Relaxed structures: BaLa3In2

In BaLa3In2, one In atom in 8 (10-fold site) was replaced by Sn or Pb. All runs used one cell of 24 atoms, in which the atoms and the lattice relaxed.

BaLa3In2 (Pmc21), relaxed in r2SCAN (VASP):
{"group": "Pmc2_1", "cell": {"a": 5.668, "b": 10.085, "c": 7.31}, "sites": [["Ba", "2a", 0, 0.0384, 0.0006], ["In", "2a", 0, 0.3437, 0.7548], ["In", "2b", 0.5, 0.1685, 0.2482], ["La", "2a", 0, 0.3364, 0.2793], ["La", "2b", 0.5, 0.1732, 0.7158], ["La", "2b", 0.5, 0.4673, 0.9993]]}

BaLa3In2 (Pmc21), relaxed in PBEsol (VASP):
{"group": "Pmc2_1", "cell": {"a": 5.588, "b": 9.93, "c": 7.07}, "sites": [["Ba", "2a", 0, 0.0394, 0.0021], ["In", "2a", 0, 0.3451, 0.7581], ["In", "2b", 0.5, 0.1674, 0.2448], ["La", "2a", 0, 0.3347, 0.2769], ["La", "2b", 0.5, 0.1735, 0.7204], ["La", "2b", 0.5, 0.4666, 0.9957]]}

Sn substituting for In (10-fold site) in BaLa3In2 (Pmc21), 1 in 8, relaxed in r2SCAN (VASP):
24
Lattice="-5.6888 0.0021 -7.302 5.6888 0.0021 -7.302 0 -10.0108 0.003" pbc="T T T"
La 0 -3.331 -12.99
Sn 0 -6.602 -12.75
La -2.607 -4.798 -10.978
La 2.607 -4.798 -10.978
Ba 0 -0.251 -10.956
La 0 -6.621 -9.227
In -2.837 -8.307 -9.129
In 2.837 -8.307 -9.129
In 0 -3.386 -9.09
La -2.86 -1.752 -8.936
La 2.86 -1.752 -8.936
Ba 0 -9.705 -7.324
La -3.006 -5.27 -7.285
La 3.006 -5.27 -7.285
La 0 -3.376 -5.61
In 0 -6.562 -5.514
In -2.853 -1.709 -5.474
In 2.853 -1.709 -5.474
La -2.795 -8.274 -5.25
La 2.795 -8.274 -5.25
Ba 0 -0.351 -3.666
La 0 -6.618 -2.022
In 0 -3.422 -1.874
Ba 0 -9.635 -0.026

Sn substituting for In (10-fold site) in BaLa3In2 (Pmc21), 1 in 8, relaxed in PBEsol (VASP):
24
Lattice="-5.6007 0.0048 -7.0796 5.6007 0.0048 -7.0796 0 -9.8541 0.0066" pbc="T T T"
La 0 -3.28 -12.567
Sn 0 -6.489 -12.386
Ba 0 -0.261 -10.652
La -2.586 -4.725 -10.626
La 2.586 -4.725 -10.626
La 0 -6.509 -8.961
In -2.789 -8.176 -8.835
In 2.789 -8.176 -8.835
In 0 -3.323 -8.816
La -2.824 -1.717 -8.685
La 2.824 -1.717 -8.685
Ba 0 -9.527 -7.122
La -2.902 -5.193 -7.032
La 2.902 -5.193 -7.032
La 0 -3.298 -5.412
In 0 -6.445 -5.334
In -2.81 -1.676 -5.293
In 2.81 -1.676 -5.293
La -2.761 -8.149 -5.12
La 2.761 -8.149 -5.12
Ba 0 -0.341 -3.579
La 0 -6.524 -1.877
In 0 -3.378 -1.843
Ba 0 -9.486 -0.044

Pb substituting for In (10-fold site) in BaLa3In2 (Pmc21), 1 in 8, relaxed in r2SCAN (VASP):
24
Lattice="-5.6999 0.0004 -7.2964 5.6999 0.0004 -7.2964 0 -10.027 0.0005" pbc="T T T"
La 0 -3.363 -12.931
Pb 0 -6.585 -12.806
Ba 0 -0.343 -10.962
La 0 -6.642 -9.272
In 0 -3.432 -9.164
In -2.851 -8.318 -9.124
In 2.851 -8.318 -9.124
La -2.837 -1.745 -8.925
La 2.837 -1.745 -8.925
Ba 0 -9.688 -7.323
La -2.687 -5.258 -7.297
La 2.687 -5.258 -7.297
La 0 -3.361 -5.645
In 0 -6.616 -5.462
In -2.849 -1.711 -5.472
In 2.849 -1.711 -5.472
La -2.856 -8.302 -5.255
La 2.856 -8.302 -5.255
Ba 0 -0.337 -3.652
La -2.668 -4.759 -3.643
La 2.668 -4.759 -3.643
La 0 -6.647 -1.975
In 0 -3.406 -1.802
Ba 0 -9.71 -0.033

Pb substituting for In (10-fold site) in BaLa3In2 (Pmc21), 1 in 8, relaxed in PBEsol (VASP):
24
Lattice="-5.6078 -0.0013 -7.0731 5.6078 -0.0013 -7.0731 0 -9.8888 -0.0019" pbc="T T T"
La 0 -3.305 -12.526
Pb 0 -6.507 -12.406
Ba 0 -0.343 -10.652
La 0 -6.56 -8.958
In 0 -3.393 -8.896
In -2.802 -8.211 -8.827
In 2.802 -8.211 -8.827
La -2.793 -1.716 -8.665
La 2.793 -1.716 -8.665
Ba 0 -9.536 -7.12
La -2.755 -5.211 -7.035
La 2.755 -5.211 -7.035
La 0 -3.315 -5.461
In 0 -6.497 -5.332
In -2.805 -1.676 -5.293
In 2.805 -1.676 -5.293
La -2.787 -8.19 -5.12
La 2.787 -8.19 -5.12
Ba 0 -0.387 -3.569
La -2.728 -4.675 -3.503
La 2.728 -4.675 -3.503
La 0 -6.565 -1.922
In 0 -3.381 -1.787
Ba 0 -9.55 -0.062
